CdV4GaC2 (P-6m2)

This crystal was derived from MgV4GaC2 (P-6m2) by replacing Mg by Cd.

Method
The geometry is from r2SCAN (500 eV cutoff) under symmetry constraints. Values from the hybrid HSE06 and PBEsol follow a separate relaxation.

Computing times, on virtual CPUs of a shared AMD EPYC server
Method | k-points | One run
r2SCAN | 16×16×3 | 72 s on 1 CPU
PBEsol | 16×16×3 | 44 s on 1 CPU
r2SCAN+SOC | 16×16×3 | 2.4 min on 1 CPU
HSE06 | 13×13×3 | 38 s on 8 CPUs
One run is the wall time to compute the 8-atom cell from scratch, at fixed geometry with those k-points, plus any analysis of its bands, orbitals and charges, which differs between methods.

The formation energy's elemental references include diamond-cubic C. The resistivity is only the part that phonons cause in a perfect, ordered crystal, by the Boltzmann equation with harmonic phonons and no thermal expansion. In tests, half of 74 compounds measured 1.1 to 2 times r2SCAN's value, or 1.2 to 2.1 times PBEsol's, in part from their defects. A quarter measured more, carbides often several times as much, and a few about a third less than was computed. The mean over directions is the inverse of the mean conductivity, and is near a polycrystal's value. HSE06 tends to make a metal's bands too wide and its moments too large, so a GGA is often nearer to measurement. The density of states is a broadened average over interpolated bands, and can be 20% or more from the value at the Fermi level itself.

Structure
Hexagonal, P-6m2 (No. 187), with a = 2.944 Å, c = 13.280 Å
C 2h (1/3, 2/3, 0.2595)
Cd 1e (2/3, 1/3, 0)
V 2i (2/3, 1/3, 0.3422), 2g (0, 0, 0.1812)
Ga 1b (0, 0, 1/2)

Stability
At 0 K, r2SCAN finds no imaginary vibration in a supercell of 400 atoms.

Properties
Property | r2SCAN | HSE06 | PBEsol
Formation energy (eV/atom) | −0.504 | −0.522 | −0.489
Volume per atom (Å³) | 12.46 | 12.28 | 12.22
Resistivity from phonons at 300 K (mean over directions), in μΩ cm | 43.8 | n/a | 33.6
Bulk modulus (GPa) | n/a | n/a | 174
Density of states at E_F (states/eV per atom) | 0.49 | 0.31 | 0.48
Shear modulus (GPa) | n/a | n/a | 116

It has no band gap in r2SCAN, and the states at the Fermi level are mainly V d. It has none in HSE06 either.